MgAg3Ga3 (R-3)

The starting structure is a calculated one from the Alexandria database (agm003543818).

r2SCAN: meta-GGA DFT (our DFT code), gave the structure
PBEsol: plane-wave DFT (our DFT code), relaxed for itself
PET-OMat-S: machine-learned potential, relaxed for itself

Computing times, on virtual CPUs of a shared AMD EPYC server
Method | k-points | One run
r2SCAN (our DFT code) | 6×6×6 | 2.4 min on 1 CPU
r2SCAN (VASP) | 6×6×6 | not given
PBEsol (our DFT code) | 6×6×6 | 88 s on 1 CPU
OFR2 (VASP) | 6×6×6 | not given
r2SCAN+D3(BJ) (our DFT code) | 6×6×6 | 85 s on 1 CPU
HSE06 (our DFT code) | 6×6×6 | 53 s on 16 CPUs
PET-OMat-S | n/a | under 1 s on 1 CPU
One run is the wall time to compute the 14-atom cell from scratch, at fixed geometry with those k-points, plus any analysis of its bands, orbitals and charges, which differs between methods.

The density of states is a broadened average over interpolated bands, and can be 20% or more from the value at the Fermi level itself.

Property | Method and value
Formation energy (eV/atom) | r2SCAN gives −0.026, PBEsol gives −0.067, PET-OMat-S gives −0.064
Volume per atom (Å³) | r2SCAN gives 19.11, PBEsol gives 18.79, PET-OMat-S gives 19.96
Bulk modulus (GPa) | PBEsol gives 69, PET-OMat-S gives 57
Density of states within 0.4 eV of E_F (states/eV per atom) | r2SCAN gives 0.23, PBEsol gives 0.24
Shear modulus (GPa) | PBEsol gives 28, PET-OMat-S gives 23
Debye temperature from elasticity (K) | PBEsol gives 248, PET-OMat-S gives 227

It has no band gap in r2SCAN. It has none in HSE06 either.

At 0 K, PBEsol finds no imaginary vibration at the zone centre.

The crystal is trigonal (R-3). Its primitive cell in POSCAR format:
MgAg3Ga3
1.0
3.8523 -2.2241 -5.2045
-3.8523 -2.2241 -5.2045
0 4.4482 -5.2045
Mg Ga Ag
2 6 6
Direct
0.8257 0.8257 0.8257
0.1743 0.1743 0.1743
0.374 0.0456 0.7143
0.626 0.9544 0.2857
0.0456 0.7143 0.374
0.9544 0.2857 0.626
0.7143 0.374 0.0456
0.2857 0.626 0.9544
0.1406 0.4479 0.767
0.8594 0.5521 0.233
0.4479 0.767 0.1406
0.5521 0.233 0.8594
0.767 0.1406 0.4479
0.233 0.8594 0.5521